Computed properties of ScGaAl2N4 (P-42m)

This crystal was modelled from InGaAl2N4 (P-42m; itself made from GaAl3N4 by substitution) by replacing In by Sc.

PBEsol: plane-wave DFT (VASP), gave the structure
PET-OMAD-S: machine-learned potential, relaxed for itself

Computing times, on virtual CPUs of a shared server
Method | k-points | One run
PBEsol (VASP) | 8×8×8 | 3 min on 2 CPUs
PET-OMAD-S | n/a | under 1 s on 1 CPU
One run is the wall time to compute the 8-atom cell from scratch, at fixed geometry with those k-points, plus any analysis of its bands, orbitals and charges, which differs between methods.

A review of the runs doubts the harmonic-mean electron mass from LDA (CP2K), as the result may have an error that comes from the set-up or the analysis.

data_ScGaAl2N4
_symmetry_space_group_name_H-M 'P-42m'
_symmetry_Int_Tables_number 111
_cell_length_a 4.511
_cell_length_b 4.511
_cell_length_c 4.563
_cell_angle_alpha 90
_cell_angle_beta 90
_cell_angle_gamma 90
loop_
_atom_site_label
_atom_site_fract_x
_atom_site_fract_y
_atom_site_fract_z
N1 0.2423 0.2423 0.7311
Al1 0 0.5 0.5
Ga1 0 0 0
Sc1 0.5 0.5 0

Sc has 4 N at 2.05 Å; Al has 4 N at 1.91 Å; Ga has 4 N at 1.97 Å.

Property | Method and value
Band gap (eV) | PBEsol gives 2.96
Formation energy (eV/atom) | PBEsol gives −1.260, PET-OMAD-S gives −1.258
Volume per atom (Å³) | PBEsol gives 11.61, PET-OMAD-S gives 11.60
Bulk modulus (GPa) | PET-OMAD-S gives 176
Harmonic-mean electron mass (m_e) | PBEsol gives 0.314
Harmonic-mean hole mass (m_e) | PBEsol gives 2.65

In PBEsol the gap is indirect; the valence edge is mainly N p. Local-orbital LDA in the program CP2K disagrees on the harmonic-mean electron mass, giving 0.480 m_e.

At 0 K, PET-OMAD-S finds no imaginary vibration in a supercell of 64 atoms.